Relaxed structures: HfSi2

Hydrostatic pressure was applied to HfSi2. The atoms and the lattice relaxed at each pressure.

HfSi2 (Cmcm), relaxed in vdW-DF3-opt1 (Quantum ESPRESSO):
{"group": "Cmcm", "cell": {"a": 3.664, "b": 14.487, "c": 3.645}, "sites": [["Hf", "4c", 0, 0.1052, 0.75], ["Si", "4c", 0, 0.2503, 0.25], ["Si", "4c", 0, 0.4453, 0.75]]}

HfSi2 (Cmcm), relaxed in AM05 (VASP):
{"group": "Cmcm", "cell": {"a": 3.647, "b": 14.268, "c": 3.634}, "sites": [["Hf", "4c", 0, 0.1042, 0.75], ["Si", "4c", 0, 0.2502, 0.25], ["Si", "4c", 0, 0.4445, 0.75]]}

HfSi2 (Cmcm), relaxed in r2SCAN+SOC (our DFT code):
{"group": "Cmcm", "cell": {"a": 3.654, "b": 14.575, "c": 3.64}, "sites": [["Hf", "4c", 0, 0.1057, 0.75], ["Si", "4c", 0, 0.2503, 0.25], ["Si", "4c", 0, 0.4468, 0.75]]}

HfSi2 (Cmcm), relaxed in HSE12 (our DFT code):
{"group": "Cmcm", "cell": {"a": 3.648, "b": 14.604, "c": 3.638}, "sites": [["Hf", "4c", 0, 0.106, 0.75], ["Si", "4c", 0, 0.2502, 0.25], ["Si", "4c", 0, 0.4466, 0.75]]}

HfSi2 (Cmcm), at 4 GPa, relaxed in r2SCAN (our DFT code):
{"group": "Cmcm", "cell": {"a": 3.628, "b": 14.373, "c": 3.619}, "sites": [["Hf", "4c", 0, 0.1051, 0.25], ["Si", "4c", 0, 0.2502, 0.75], ["Si", "4c", 0, 0.4462, 0.25]]}

HfSi2 (Cmcm), at 4 GPa, relaxed in PBEsol (our DFT code):
{"group": "Cmcm", "cell": {"a": 3.622, "b": 14.149, "c": 3.612}, "sites": [["Hf", "4c", 0, 0.1042, 0.25], ["Si", "4c", 0, 0.2502, 0.75], ["Si", "4c", 0, 0.4441, 0.25]]}

HfSi2 (Cmcm), at 4 GPa, relaxed in vdW-DF3-opt1 (Quantum ESPRESSO):
{"group": "Cmcm", "cell": {"a": 3.635, "b": 14.291, "c": 3.62}, "sites": [["Hf", "4c", 0, 0.1047, 0.75], ["Si", "4c", 0, 0.2502, 0.25], ["Si", "4c", 0, 0.4447, 0.75]]}

HfSi2 (Cmcm), at 4 GPa, relaxed in AM05 (VASP):
{"group": "Cmcm", "cell": {"a": 3.621, "b": 14.077, "c": 3.611}, "sites": [["Hf", "4c", 0, 0.1037, 0.75], ["Si", "4c", 0, 0.2502, 0.25], ["Si", "4c", 0, 0.4438, 0.75]]}

HfSi2 (Cmcm), at 4 GPa, relaxed in r2SCAN+SOC (our DFT code):
{"group": "Cmcm", "cell": {"a": 3.626, "b": 14.369, "c": 3.616}, "sites": [["Hf", "4c", 0, 0.1051, 0.75], ["Si", "4c", 0, 0.2502, 0.25], ["Si", "4c", 0, 0.4461, 0.75]]}

HfSi2 (Cmcm), at 4 GPa, relaxed in HSE06 (our DFT code):
{"group": "Cmcm", "cell": {"a": 3.626, "b": 14.399, "c": 3.62}, "sites": [["Hf", "4c", 0, 0.1053, 0.75], ["Si", "4c", 0, 0.25, 0.25], ["Si", "4c", 0, 0.4458, 0.75]]}

HfSi2 (Cmcm), at 8 GPa, relaxed in r2SCAN (our DFT code):
{"group": "Cmcm", "cell": {"a": 3.603, "b": 14.192, "c": 3.596}, "sites": [["Hf", "4c", 0, 0.1046, 0.75], ["Si", "4c", 0, 0.2502, 0.25], ["Si", "4c", 0, 0.4456, 0.75]]}

HfSi2 (Cmcm), at 8 GPa, relaxed in PBEsol (our DFT code):
{"group": "Cmcm", "cell": {"a": 3.598, "b": 13.969, "c": 3.592}, "sites": [["Hf", "4c", 0, 0.1037, 0.75], ["Si", "4c", 0, 0.2501, 0.25], ["Si", "4c", 0, 0.4435, 0.75]]}

HfSi2 (Cmcm), at 8 GPa, relaxed in vdW-DF3-opt1 (Quantum ESPRESSO):
{"group": "Cmcm", "cell": {"a": 3.61, "b": 14.114, "c": 3.598}, "sites": [["Hf", "4c", 0, 0.1042, 0.75], ["Si", "4c", 0, 0.2502, 0.25], ["Si", "4c", 0, 0.4441, 0.75]]}

HfSi2 (Cmcm), at 8 GPa, relaxed in AM05 (VASP):
{"group": "Cmcm", "cell": {"a": 3.598, "b": 13.904, "c": 3.591}, "sites": [["Hf", "4c", 0, 0.1033, 0.25], ["Si", "4c", 0, 0.2501, 0.75], ["Si", "4c", 0, 0.4431, 0.25]]}

HfSi2 (Cmcm), at 8 GPa, relaxed in r2SCAN+SOC (our DFT code):
{"group": "Cmcm", "cell": {"a": 3.601, "b": 14.186, "c": 3.594}, "sites": [["Hf", "4c", 0, 0.1046, 0.75], ["Si", "4c", 0, 0.2502, 0.25], ["Si", "4c", 0, 0.4455, 0.75]]}

HfSi2 (Cmcm), at 8 GPa, relaxed in HSE06 (our DFT code):
{"group": "Cmcm", "cell": {"a": 3.604, "b": 14.191, "c": 3.6}, "sites": [["Hf", "4c", 0, 0.1046, 0.75], ["Si", "4c", 0, 0.2499, 0.25], ["Si", "4c", 0, 0.4449, 0.75]]}

HfSi2 (Cmcm), at 16 GPa, relaxed in r2SCAN (our DFT code):
{"group": "Cmcm", "cell": {"a": 3.561, "b": 13.865, "c": 3.56}, "sites": [["Hf", "4c", 0, 0.1037, 0.75], ["Si", "4c", 0, 0.2501, 0.25], ["Si", "4c", 0, 0.4443, 0.75]]}

HfSi2 (Cmcm), at 16 GPa, relaxed in PBEsol (our DFT code):
{"group": "Cmcm", "cell": {"a": 3.555, "b": 13.662, "c": 3.556}, "sites": [["Hf", "4c", 0, 0.1028, 0.25], ["Si", "4c", 0, 0.2501, 0.75], ["Si", "4c", 0, 0.4423, 0.25]]}

HfSi2 (Cmcm), at 16 GPa, relaxed in vdW-DF3-opt1 (Quantum ESPRESSO):
{"group": "Cmcm", "cell": {"a": 3.567, "b": 13.802, "c": 3.562}, "sites": [["Hf", "4c", 0, 0.1034, 0.75], ["Si", "4c", 0, 0.2501, 0.25], ["Si", "4c", 0, 0.443, 0.75]]}

HfSi2 (Cmcm), at 16 GPa, relaxed in AM05 (VASP):
{"group": "Cmcm", "cell": {"a": 3.558, "b": 13.608, "c": 3.555}, "sites": [["Hf", "4c", 0, 0.1024, 0.75], ["Si", "4c", 0, 0.2501, 0.25], ["Si", "4c", 0, 0.4419, 0.75]]}

HfSi2 (Cmcm), at 16 GPa, relaxed in r2SCAN+SOC (our DFT code):
{"group": "Cmcm", "cell": {"a": 3.56, "b": 13.857, "c": 3.557}, "sites": [["Hf", "4c", 0, 0.1036, 0.75], ["Si", "4c", 0, 0.2501, 0.25], ["Si", "4c", 0, 0.4442, 0.75]]}

HfSi2 (Cmcm), at 16 GPa, relaxed in HSE06 (our DFT code):
{"group": "Cmcm", "cell": {"a": 3.564, "b": 13.874, "c": 3.561}, "sites": [["Hf", "4c", 0, 0.1037, 0.75], ["Si", "4c", 0, 0.2499, 0.25], ["Si", "4c", 0, 0.4437, 0.75]]}

HfSi2 (Cmcm), at 16 GPa, relaxed in HSE12 (our DFT code):
{"group": "Cmcm", "cell": {"a": 3.56, "b": 13.881, "c": 3.558}, "sites": [["Hf", "4c", 0, 0.1038, 0.75], ["Si", "4c", 0, 0.2499, 0.25], ["Si", "4c", 0, 0.4439, 0.75]]}
